Relaxed structures: PbSnSeTe

In PbSnSeTe, every Sn atom was replaced by Mg, Ge or Pt. Each began in the structure of PbSnSeTe, and the atoms and the lattice relaxed within its symmetry.

PbGeSeTe (R3m), relaxed in LDA (GPAW):
{"group": "R3m", "cell": {"a": 4.182, "c": 20.914}, "sites": [["Ge", "3a", 0, 0, 0.748], ["Pb", "3a", 0, 0, 0.2596], ["Se", "3a", 0, 0, 0.0046], ["Te", "3a", 0, 0, 0.4878]]}

PbPtSeTe (R3m), relaxed in LDA (GPAW):
{"group": "R3m", "cell": {"a": 3.766, "c": 23.62}, "sites": [["Pb", "3a", 0, 0, 0.7432], ["Pt", "3a", 0, 0, 0.2535], ["Se", "3a", 0, 0, 0.9778], ["Te", "3a", 0, 0, 0.5255]]}

PbGeSeTe (R3m), held on the lattice of PbSnSeTe, relaxed in LDA (GPAW):
{"group": "R3m", "cell": {"a": 4.332, "c": 21.2}, "sites": [["Ge", "3a", 0, 0, 0.7505], ["Pb", "3a", 0, 0, 0.2622], ["Se", "3a", 0, 0, 0.0014], ["Te", "3a", 0, 0, 0.4859]]}
